Relaxed structures: CaCo4As2

The outermost plane of As on both faces of a (100) film of CaCo4As2 was replaced by P, Sb or Bi. The film has 28 atoms in its cell. They relaxed, at the in-plane lattice that an earlier step gave it.

A (100) film of CaCo4As2, about 14 Å thick (on the ordered crystal's own axes), spin-polarized, relaxed in PBEsol:
28
Lattice="7.1791 0 0 0 3.6059 0 0 0 26.9885" pbc="T T F"
As 5.061 1.803 6.389
Co 4.031 0 7.242
Co 2.676 1.803 7.599
Ca 0.005 0 7.776
Co 4.753 1.803 8.747
Co 3.063 0 9.322
As 1.582 1.803 9.65
As 5.313 0 10.094
Co 6.666 1.803 10.639
Co 1.117 0 11.132
Ca 3.613 1.803 11.68
Co 6.16 0 12.286
Co 0.612 1.803 12.78
As 2.012 0 13.312
As 5.601 1.803 13.677
Co 4.202 0 14.208
Co 2.571 1.803 14.703
Ca 0.024 0 15.308
Co 4.706 1.803 15.856
Co 3.077 0 16.349
As 1.723 1.803 16.894
As 5.171 0 17.339
Co 6.653 1.803 17.666
Co 1.163 0 18.242
Ca 3.594 1.803 19.213
Co 6.266 0 19.389
Co 0.442 1.803 19.747
As 1.471 0 20.599

A (100) film of CaCo4As2, about 14 Å thick (on the ordered crystal's own axes), with P for the outermost As, spin-polarized, relaxed in PBEsol:
28
Lattice="7.1791 0 0 0 3.6059 0 0 0 27.2142" pbc="T T F"
P 4.91 1.803 6.653
Co 4.142 0 7.369
Co 2.698 1.803 7.72
Ca 7.145 0 7.879
Co 4.788 1.803 8.882
Co 3.064 0 9.414
As 1.582 1.803 9.744
As 5.312 0 10.223
Co 6.674 1.803 10.761
Co 1.122 0 11.24
Ca 3.609 1.803 11.79
Co 6.167 0 12.403
Co 0.619 1.803 12.895
As 2.014 0 13.426
As 5.604 1.803 13.789
Co 4.208 0 14.319
Co 2.578 1.803 14.811
Ca 0.019 0 15.424
Co 4.711 1.803 15.974
Co 3.084 0 16.453
As 1.722 1.803 16.992
As 5.171 0 17.47
Co 6.653 1.803 17.801
Co 1.199 0 18.332
Ca 3.555 1.803 19.335
Co 6.287 0 19.494
Co 0.552 1.803 19.845
P 1.32 0 20.561

A (100) film of CaCo4As2, about 14 Å thick (on the ordered crystal's own axes), with Sb for the outermost As, spin-polarized, relaxed in PBEsol:
28
Lattice="7.1791 0 0 0 3.6059 0 0 0 27.2142" pbc="T T F"
Sb 5.136 1.803 6.19
Co 3.919 0 7.328
Co 2.645 1.803 7.73
Ca 0.078 0 7.928
Co 4.755 1.803 8.801
Co 3.067 0 9.454
As 1.586 1.803 9.8
As 5.311 0 10.182
Co 6.656 1.803 10.751
Co 1.109 0 11.254
Ca 3.628 1.803 11.792
Co 6.154 0 12.395
Co 0.607 1.803 12.895
As 2.014 0 13.425
As 5.603 1.803 13.79
Co 4.196 0 14.319
Co 2.565 1.803 14.82
Ca 0.039 0 15.422
Co 4.699 1.803 15.961
Co 3.066 0 16.463
As 1.721 1.803 17.032
As 5.175 0 17.414
Co 6.657 1.803 17.76
Co 1.166 0 18.413
Ca 3.668 1.803 19.286
Co 6.234 0 19.484
Co 0.329 1.803 19.886
Sb 1.547 0 21.024

A (100) film of CaCo4As2, about 14 Å thick (on the ordered crystal's own axes), with Bi for the outermost As, spin-polarized, relaxed in PBEsol:
28
Lattice="7.1791 0 0 0 3.6059 0 0 0 27.2142" pbc="T T F"
Bi 4.402 1.803 5.706
Co 4.302 0 7.481
Co 2.75 1.803 7.776
Ca 0.078 0 7.94
Co 4.848 1.803 8.842
Co 3.075 0 9.408
As 1.595 1.803 9.784
As 5.329 0 10.212
Co 6.681 1.803 10.748
Co 1.134 0 11.244
Ca 3.639 1.803 11.788
Co 6.17 0 12.397
Co 0.629 1.803 12.898
As 2.033 0 13.422
As 5.622 1.803 13.792
Co 4.218 0 14.316
Co 2.581 1.803 14.817
Ca 0.049 0 15.426
Co 4.723 1.803 15.971
Co 3.091 0 16.467
As 1.739 1.803 17.002
As 5.184 0 17.43
Co 6.665 1.803 17.806
Co 1.259 0 18.372
Ca 3.668 1.803 19.274
Co 6.339 0 19.438
Co 0.713 1.803 19.734
Bi 0.812 0 21.508
